Relaxed structures: AuCu3Sn4

Biaxial strain was applied to AuCu3Sn4 in the (001) plane. Positive strain is tensile. Indices refer to the conventional cell of the ordered crystal (P2/m). On the hexagonal axes of the simpler crystal in which Cu and Au aren't told apart, (001) is of the type {10-10}. The atoms and the rest of the lattice relaxed, so that the only stress is the imposed one.

AuCu3Sn4 (P2/m), +0.5% biaxial strain in the (001) plane, relaxed in PBEsol (VASP):
{"group": "P2/m", "cell": {"a": 5.144, "b": 4.209, "c": 7.183, "beta": 90.3}, "sites": [["Au", "1h", 0.5, 0.5, 0.5], ["Cu", "1a", 0, 0, 0], ["Cu", "1d", 0.5, 0, 0], ["Cu", "1f", 0, 0.5, 0.5], ["Sn", "2m", 0.2303, 0, 0.6732], ["Sn", "2n", 0.2499, 0.5, 0.1536]]}

AuCu3Sn4 (P2/m), +1% biaxial strain in the (001) plane, relaxed in PBEsol (VASP):
{"group": "P2/m", "cell": {"a": 5.17, "b": 4.23, "c": 7.138, "beta": 90.29}, "sites": [["Au", "1h", 0.5, 0.5, 0.5], ["Cu", "1a", 0, 0, 0], ["Cu", "1d", 0.5, 0, 0], ["Cu", "1f", 0, 0.5, 0.5], ["Sn", "2m", 0.2303, 0, 0.6714], ["Sn", "2n", 0.25, 0.5, 0.1519]]}

AuCu3Sn4 (P2/m), +1.5% biaxial strain in the (001) plane, relaxed in PBEsol (VASP):
{"group": "P2/m", "cell": {"a": 5.195, "b": 4.25, "c": 7.102, "beta": 90.26}, "sites": [["Au", "1h", 0.5, 0.5, 0.5], ["Cu", "1a", 0, 0, 0], ["Cu", "1d", 0.5, 0, 0], ["Cu", "1f", 0, 0.5, 0.5], ["Sn", "2m", 0.2306, 0, 0.6698], ["Sn", "2n", 0.2501, 0.5, 0.1507]]}

AuCu3Sn4 (P2/m), +1.5% biaxial strain in the (001) plane, other dimensions held, relaxed in PBEsol (VASP):
{"group": "P2/m", "cell": {"a": 5.195, "b": 4.25, "c": 7.232, "beta": 90.35}, "sites": [["Au", "1h", 0.5, 0.5, 0.5], ["Cu", "1a", 0, 0, 0], ["Cu", "1d", 0.5, 0, 0], ["Cu", "1f", 0, 0.5, 0.5], ["Sn", "2m", 0.231, 0, 0.6726], ["Sn", "2n", 0.2504, 0.5, 0.1532]]}
